Na2CaCd2Te4 (C2/m)

This crystal was derived from Cs2CaCd2Te4 (C2/m) by replacing Cs by Na.

How was it computed?
We optimised the atoms and lattice with plane-wave r2SCAN in our DFT code, keeping the symmetry. We then ran G0W0@r2SCAN (VASP) on the result. For comparison we relaxed it with PBEsol (our DFT code).

Computing times, on virtual CPUs of a shared AMD EPYC server
Method | k-points | One run
r2SCAN (our DFT code) | 5×3×5 | 98 s on 1 CPU
PBEsol (our DFT code) | 5×3×5 | 60 s on 1 CPU
r2SCAN+SOC (our DFT code) | 5×3×5 | 4.1 min on 4 CPUs
DD-PBE0 (VASP) | 3×2×3 | not given
HSE06 (our DFT code) | 4×2×4 | 80 s on 2 CPUs
G0W0@r2SCAN (VASP) | 3×2×3 | not given
evGW0@PBEsol (VASP) | 2×1×2 | not given
One run is the wall time to compute the 9-atom cell from scratch, at fixed geometry with those k-points, plus any analysis of its bands, orbitals and charges, which differs between methods. One run of DD-PBE0 (VASP) leaves out the run for its permittivity. Semilocal runs correct the energies, forces and stresses of HSE06 (our DFT code) for a coarse k-mesh, and a single run's time leaves them out.

A machine-learned potential finds that this structure, once disturbed, distorts and gains at least 29 meV per atom. The G0W0@r2SCAN gap is rough, as its basis and k-mesh aren't fully converged. Spin-orbit coupling is left out of the properties listed below, though the crystal holds Te.

Where are the atoms?
The crystal is monoclinic (C2/m). Its primitive cell in fractional coordinates:
a, b, c = 4.478, 8.776, 8.908 Å; α, β, γ = 118.75°, 104.56°, 90°
Ca 0 0 0
Cd 0.3318 0.0337 0.6636
Cd 0.6682 0.9663 0.3364
Te 0.224 0.2083 0.448
Te 0.776 0.7917 0.552
Te 0.5132 0.2674 0.0264
Te 0.4868 0.7326 0.9736
Na 0.1189 0.5506 0.2378
Na 0.8811 0.4494 0.7622

What does the calculation predict?
Property | Method and value
Band gap (eV) | r2SCAN gives 1.64, G0W0@r2SCAN gives 2.34, PBEsol gives 1.01
Formation energy (eV/atom) | r2SCAN gives −1.002, PBEsol gives −0.801
Volume per atom (Å³) | r2SCAN gives 32.67, PBEsol gives 30.82
Harmonic-mean electron mass (m_e) | r2SCAN gives 0.239, PBEsol gives 0.177

In r2SCAN the gap is nearly direct; the valence edge is mainly Te p; the conduction edge is mainly Cd s, Te s and Te p. The self-consistent evGW0@PBEsol in the program VASP gives a band gap of 2.04 eV. SOGGA11 in the program VASP has no result, as it relaxes the crystal to another structure.

What is known of its stability?
At 0 K, r2SCAN finds it unstable, with imaginary vibration at the zone centre (down to 32i cm⁻¹).